Crystal record: InGa2AuP4 (P-42m)

This crystal was built from InGa2AlSb4 (P-42m; itself made from InGaSb2 by substitution) by replacing Sb by P, then replacing Al by Au.

VASP relaxed the cell in r2SCAN, with PBE PAW potentials (P, Ga_d, In_d, Au), a 520 eV cutoff, Gaussian smearing of 0.1 eV. That geometry also served for the hybrid HSE06 (VASP). A copy was also relaxed with PBEsol (VASP) and the machine-learned potential PET-OMat-S.

Computing times, on virtual CPUs of a shared Intel Xeon server
Method | k-points | One run
r2SCAN (VASP) | 7×7×7 | 2.9 min on 2 CPUs
PBEsol (VASP) | 7×7×7 | 2.3 min on 1 CPU
LAK (VASP) | 7×7×7 | 5.2 min on 1 CPU
HLE17 (VASP) | 7×7×7 | 3 min on 2 CPUs
HSE06 (VASP) | 6×6×6 | 12 min on 16 CPUs
PET-OMat-S | n/a | under 1 s on 1 CPU
One run is the wall time to compute the 8-atom cell from scratch, at fixed geometry with those k-points, plus any analysis of its bands, orbitals and charges, which differs between methods. HSE06 (VASP) takes its exact exchange from every second k-point along each axis.

The formation energy's elemental references include orthorhombic P. HSE06 tends to make a metal's bands too wide and its moments too large, so a GGA is often nearer to measurement. The density of states is a broadened average over interpolated bands, and can be 20% or more from the value at the Fermi level itself.

Method | Formation energy (eV/atom) | Volume per atom (Å³) | Bulk modulus (GPa) | Density of states at E_F (states/eV per atom)
r2SCAN | −0.215 | 21.68 | n/a | 0.41
HSE06 | n/a | n/a | n/a | 0.31
PBEsol | −0.134 | 21.42 | n/a | 0.41
PET-OMat-S | −0.148 | 22.31 | 71 | n/a

It has no band gap in r2SCAN. It has none in HSE06 either.

At 0 K, PET-OMat-S finds no imaginary vibration in a supercell of 64 atoms.

The crystal is tetragonal, P-42m (No. 111), with a = 5.431 Å, c = 5.882 Å. Its sites are Au 1c (0, 0, 1/2); Ga 2e (0, 1/2, 0); In 1b (1/2, 1/2, 1/2); P 4n (0.239, 0.761, 0.232).